Computed properties of LaCdAg3Si2 (Amm2)

This crystal was derived from LaAg4Si2 (Cmmm) by replacing 25% of the Ag by Cu in an ordered pattern, then replacing Cu by Cd.

We optimised the atoms and lattice with plane-wave PBEsol in VASP, keeping the symmetry. For comparison we relaxed it with the machine-learned potential SevenNet-l3i5.

Computing times, on virtual CPUs of a shared Intel Xeon server
Method | k-points | One run
PBEsol (VASP) | 9×9×9 | 3.6 min on 2 CPUs
r2SCAN (VASP) | 9×9×9 | 6.8 min on 8 CPUs
SevenNet-l3i5 | n/a | under 1 s on 1 CPU
One run is the wall time to compute the 7-atom cell from scratch, at fixed geometry with those k-points, plus any analysis of its bands, orbitals and charges, which differs between methods.

The density of states is a broadened average over interpolated bands, and can be 20% or more from the value at the Fermi level itself. The k-mesh alone can make changes of about 3% in the density of states, so its trend here is hardly resolved. A review of the runs doubts the density of states from PBEsol (VASP) and r2SCAN (VASP), as the k-mesh, or the interpolation on it, may be too coarse.

The crystal is orthorhombic (Amm2). Its primitive cell in JSON:
{"lattice_angstrom": [[-4.2454, 0.0, 0.0], [0.0, -2.1094, 7.3962], [0.0, 2.1061, 7.3972]], "species": ["Si", "Si", "Cd", "Ag", "Ag", "Ag", "La"], "fractional": [[0.5, 0.5752, 0.5752], [0.5, 0.417, 0.417], [0.0, 0.6884, 0.6884], [0.0, 0.3191, 0.3191], [0.5, 0.8226, 0.8226], [0.5, 0.1781, 0.1781], [0.0, 0.9995, 0.9995]]}

Method | Formation energy (eV/atom) | Volume per atom (Å³) | Bulk modulus (GPa) | Density of states at E_F (states/eV per atom)
PBEsol | −0.361 | 18.91 | n/a | 0.33
SevenNet-l3i5 | −0.337 | 20.03 | 87 | n/a

It has no band gap in PBEsol.

At 0 K, SevenNet-l3i5 finds no imaginary vibration in a supercell of 14 atoms.